Relaxed structures: TaWS2Se2

Sheets with different numbers of (001) layers were taken from layered TaWS2Se2, stacked as in the bulk. Indices refer to the conventional cell of the ordered crystal (Pm). Each sheet stands free in vacuum, and its atoms and in-plane lattice relaxed.

TaWS2Se2 (Pm), relaxed in PBE+D3(BJ) (GPAW):
{"group": "Pm", "cell": {"a": 5.706, "b": 3.295, "c": 6.394, "beta": 105.84}, "sites": [["S", "1a", 0.7377, 0, 0.2424], ["S", "1b", 0.0931, 0.5, 0.748], ["Se", "1a", 0.5776, 0, 0.7219], ["Se", "1b", 0.2545, 0.5, 0.2795], ["Ta", "1a", 0.0033, 0, 0.9977], ["W", "1b", 0.4964, 0.5, 0.9983]]}

A sheet of TaWS2Se2 (Pm), 1 layer, relaxed in PBE+D3(BJ) (GPAW):
6
Lattice="3.3052 0 0 0 5.7203 0 0 0 16.4309" pbc="T T F"
Se 1.653 0.977 6.483
S 0 3.788 6.738
Ta 0 0.025 8.226
W 1.653 2.843 8.24
S 1.653 0.97 9.755
Se 0 3.789 9.947

A sheet of TaWS2Se2 (Pm), 2 layers, relaxed in PBE+D3(BJ) (GPAW):
12
Lattice="3.2986 0 0 0 5.712 0 0 0 22.5804" pbc="T T F"
Se 1.649 0.986 6.468
S 0 3.793 6.725
Ta 0 0.039 8.216
W 1.649 2.842 8.233
S 1.649 0.975 9.753
Se 0 3.801 9.923
Se 1.649 2.707 12.661
S 0 5.529 12.886
Ta 0 1.754 14.393
W 1.649 4.585 14.387
S 1.649 2.715 15.922
Se 0 5.517 16.108
